Relaxed structures: Mg2CdZnS4

In Mg2CdZnS4, every S atom was replaced by O, Se or Te. Each began in the structure of Mg2CdZnS4, and the atoms and the lattice relaxed within its symmetry.

Mg2CdZnS4 (P-42m), relaxed in PBEsol+U (our DFT code):
{"group": "P-42m", "cell": {"a": 5.639, "c": 5.59}, "sites": [["Cd", "1d", 0.5, 0.5, 0], ["Mg", "2f", 0, 0.5, 0.5], ["S", "4n", 0.2375, 0.2375, 0.7517], ["Zn", "1a", 0, 0, 0]]}

Mg2CdZnO4 (P-42m), relaxed in PBEsol (VASP):
{"group": "P-42m", "cell": {"a": 4.707, "c": 4.646}, "sites": [["Cd", "1d", 0.5, 0.5, 0], ["Mg", "2f", 0, 0.5, 0.5], ["O", "4n", 0.2333, 0.2333, 0.7306], ["Zn", "1a", 0, 0, 0]]}

Mg2CdZnO4 (P-42m), relaxed in PBEsol+U (our DFT code):
{"group": "P-42m", "cell": {"a": 4.706, "c": 4.64}, "sites": [["Cd", "1d", 0.5, 0.5, 0], ["Mg", "2f", 0, 0.5, 0.5], ["O", "4n", 0.2342, 0.2342, 0.7315], ["Zn", "1a", 0, 0, 0]]}

Mg2CdZnO4 (P-42m), relaxed in r2SCAN+D3(BJ)-ATM (our DFT code):
{"group": "P-42m", "cell": {"a": 4.679, "c": 4.652}, "sites": [["Cd", "1d", 0.5, 0.5, 0], ["Mg", "2f", 0, 0.5, 0.5], ["O", "4n", 0.2335, 0.2335, 0.7305], ["Zn", "1a", 0, 0, 0]]}

Mg2CdZnSe4 (P-42m), relaxed in r2SCAN (our DFT code):
{"group": "P-42m", "cell": {"a": 5.936, "c": 5.894}, "sites": [["Cd", "1d", 0.5, 0.5, 0], ["Mg", "2f", 0, 0.5, 0.5], ["Se", "4n", 0.2378, 0.2378, 0.7512], ["Zn", "1a", 0, 0, 0]]}

Mg2CdZnSe4 (P-42m), relaxed in PBEsol (VASP):
{"group": "P-42m", "cell": {"a": 5.914, "c": 5.877}, "sites": [["Cd", "1d", 0.5, 0.5, 0], ["Mg", "2f", 0, 0.5, 0.5], ["Se", "4n", 0.2377, 0.2377, 0.7527], ["Zn", "1a", 0, 0, 0]]}

Mg2CdZnSe4 (P-42m), relaxed in PBEsol+U (our DFT code):
{"group": "P-42m", "cell": {"a": 5.91, "c": 5.876}, "sites": [["Cd", "1d", 0.5, 0.5, 0], ["Mg", "2f", 0, 0.5, 0.5], ["Se", "4n", 0.2383, 0.2383, 0.7528], ["Zn", "1a", 0, 0, 0]]}

Mg2CdZnSe4 (P-42m), relaxed in r2SCAN+D3(BJ)-ATM (our DFT code):
{"group": "P-42m", "cell": {"a": 5.912, "c": 5.868}, "sites": [["Cd", "1d", 0.5, 0.5, 0], ["Mg", "2f", 0, 0.5, 0.5], ["Se", "4n", 0.2377, 0.2377, 0.751], ["Zn", "1a", 0, 0, 0]]}

Mg2CdZnTe4 (P-42m), relaxed in r2SCAN (our DFT code):
{"group": "P-42m", "cell": {"a": 6.405, "c": 6.393}, "sites": [["Cd", "1d", 0.5, 0.5, 0], ["Mg", "2f", 0, 0.5, 0.5], ["Te", "4n", 0.2393, 0.2393, 0.755], ["Zn", "1a", 0, 0, 0]]}

Mg2CdZnTe4 (P-42m), relaxed in PBEsol+U (our DFT code):
{"group": "P-42m", "cell": {"a": 6.359, "c": 6.365}, "sites": [["Cd", "1d", 0.5, 0.5, 0], ["Mg", "2f", 0, 0.5, 0.5], ["Te", "4n", 0.2397, 0.2397, 0.7567], ["Zn", "1a", 0, 0, 0]]}

Mg2CdZnTe4 (P-42m), relaxed in r2SCAN+D3(BJ)-ATM (our DFT code):
{"group": "P-42m", "cell": {"a": 6.374, "c": 6.362}, "sites": [["Cd", "1d", 0.5, 0.5, 0], ["Mg", "2f", 0, 0.5, 0.5], ["Te", "4n", 0.2392, 0.2392, 0.7549], ["Zn", "1a", 0, 0, 0]]}

Mg2CdZnSe4 (P-42m), held on the lattice of Mg2CdZnS4, relaxed in r2SCAN (our DFT code):
{"group": "P-42m", "cell": {"a": 5.663, "c": 5.612}, "sites": [["Cd", "1d", 0.5, 0.5, 0], ["Mg", "2f", 0, 0.5, 0.5], ["Se", "4n", 0.2371, 0.2371, 0.7491], ["Zn", "1a", 0, 0, 0]]}

Mg2CdZnSe4 (P-42m), held on the lattice of Mg2CdZnS4, relaxed in PBEsol (VASP):
{"group": "P-42m", "cell": {"a": 5.639, "c": 5.587}, "sites": [["Cd", "1d", 0.5, 0.5, 0], ["Mg", "2f", 0, 0.5, 0.5], ["Se", "4n", 0.237, 0.237, 0.7501], ["Zn", "1a", 0, 0, 0]]}

Mg2CdZnSe4 (P-42m), held on the lattice of Mg2CdZnS4, relaxed in PBEsol+U (our DFT code):
{"group": "P-42m", "cell": {"a": 5.639, "c": 5.59}, "sites": [["Cd", "1d", 0.5, 0.5, 0], ["Mg", "2f", 0, 0.5, 0.5], ["Se", "4n", 0.2376, 0.2376, 0.7503], ["Zn", "1a", 0, 0, 0]]}

Mg2CdZnSe4 (P-42m), held on the lattice of Mg2CdZnS4, relaxed in r2SCAN+D3(BJ)-ATM (our DFT code):
{"group": "P-42m", "cell": {"a": 5.642, "c": 5.588}, "sites": [["Cd", "1d", 0.5, 0.5, 0], ["Mg", "2f", 0, 0.5, 0.5], ["Se", "4n", 0.237, 0.237, 0.7489], ["Zn", "1a", 0, 0, 0]]}
